Crystal record: Fe5SiGe2 (I4/mmm)

Fe5SiGe2 was modelled from Fe5Si3 (Im-3m) by replacing 66.7% of the Si by Ge in an ordered pattern.

Structure relaxed by PBEsol in the program VASP. Relaxed separately: the machine-learned potential MACE-MPA-0.

Computing times, on virtual CPUs of a shared Intel Xeon server
Method | k-points | One run
PBEsol (VASP) | 9×9×9 | not given
MACE-MPA-0 | n/a | under 1 s on 1 CPU
PBEsol+DMFT (w2dynamics) | 12×12×12 | 18 min on 8 CPUs
One run is the wall time to compute the 8-atom cell from scratch, at fixed geometry with those k-points, plus any analysis of its bands, orbitals and charges, which differs between methods. DMFT's k-points and times are for primitive cells, which can have fewer atoms, and one run covers its bands and all the iterations of its loop.

The anisotropy is the energy with the spins across an axis, as a mean over such directions, less that with them along it. Here that axis is the crystal's main axis of symmetry. It is the spin-orbit part alone, with no dipolar or shape energy, for a perfectly ordered crystal at 0 K, from the magnetic force theorem on a finer k-mesh than the one listed (in the first method, 16×16×16). In tests on 17 metals, PBEsol gave the measured sign for 16, but came within a factor of two for only 10. The spins were started parallel, and another order may lie lower.

data_Fe5SiGe2
_symmetry_space_group_name_H-M 'I4/mmm'
_symmetry_Int_Tables_number 139
_cell_length_a 5.587
_cell_length_b 5.587
_cell_length_c 5.612
_cell_angle_alpha 90
_cell_angle_beta 90
_cell_angle_gamma 90
loop_
_atom_site_label
_atom_site_fract_x
_atom_site_fract_y
_atom_site_fract_z
Si1 0 0 0.5
Ge1 0 0.5 0
Fe1 0 0 0
Fe2 0.25 0.25 0.25

Property | PBEsol | MACE-MPA-0
Formation energy (eV/atom) | −0.246 | −0.111
Spin moment per atom (μB) | 0.49 | n/a
Volume per atom (Å³) | 10.95 | 11.54
Magnetocrystalline anisotropy (positive for an easy axis), in meV/atom | 0.003 | n/a

It has no band gap in PBEsol, and the states at the Fermi level are mainly Fe d. Dynamical mean-field theory (PBEsol+DMFT in w2dynamics; U = 6.6 eV and J = 0.82 eV on Fe d) describes the paramagnet at 600 K. Such results depend on U and J. The paramagnet is a bad metal, in which d electrons of Fe scatter too strongly to form quasiparticles, so it has no mass enhancement. It has unscreened d moments of up to 2.3 μB.

At 0 K, MACE-MPA-0 finds no imaginary vibration in a supercell of 64 atoms. Its PBEsol energy of mixing from Fe5Si3 and Fe5Ge3 in the Im-3m structure is +14 meV/atom.